Relaxed structures: CrTiN2

In CrTiN2, one N atom in 16 (next to 2 Cr and 4 Ti) was replaced by C or O. All runs used one cell of 32 atoms, in which the atoms and the lattice relaxed.

C substituting for N (next to 2 Cr and 4 Ti) in CrTiN2 (P4/mmm), 1 in 16, spin-polarized, relaxed in PBE (VASP):
{"group": "I4/mmm", "cell": {"a": 8.431, "c": 8.363}, "sites": [["C", "2a", 0, 0, 0], ["Cr", "4d", 0, 0.5, 0.25], ["Cr", "4e", 0, 0, 0.2471], ["Cr", "8f", 0.25, 0.25, 0.25], ["N", "2b", 0, 0, 0.5], ["N", "4c", 0, 0.5, 0], ["N", "8h", 0.2495, 0.2495, 0.5], ["N", "16n", 0, 0.2506, 0.2506], ["Ti", "8i", 0, 0.2485, 0], ["Ti", "8j", 0, 0.2496, 0.5]]}

O substituting for N (next to 2 Cr and 4 Ti) in CrTiN2 (P4/mmm), 1 in 16, spin-polarized, relaxed in PBE (VASP):
{"group": "I4/mmm", "cell": {"a": 8.428, "c": 8.37}, "sites": [["Cr", "4d", 0, 0.5, 0.25], ["Cr", "4e", 0, 0, 0.257], ["Cr", "8f", 0.25, 0.25, 0.25], ["N", "2b", 0, 0, 0.5], ["N", "4c", 0, 0.5, 0], ["N", "8h", 0.2489, 0.2489, 0], ["N", "16n", 0, 0.2489, 0.2486], ["O", "2a", 0, 0, 0], ["Ti", "8i", 0, 0.2619, 0], ["Ti", "8j", 0, 0.2486, 0.5]]}
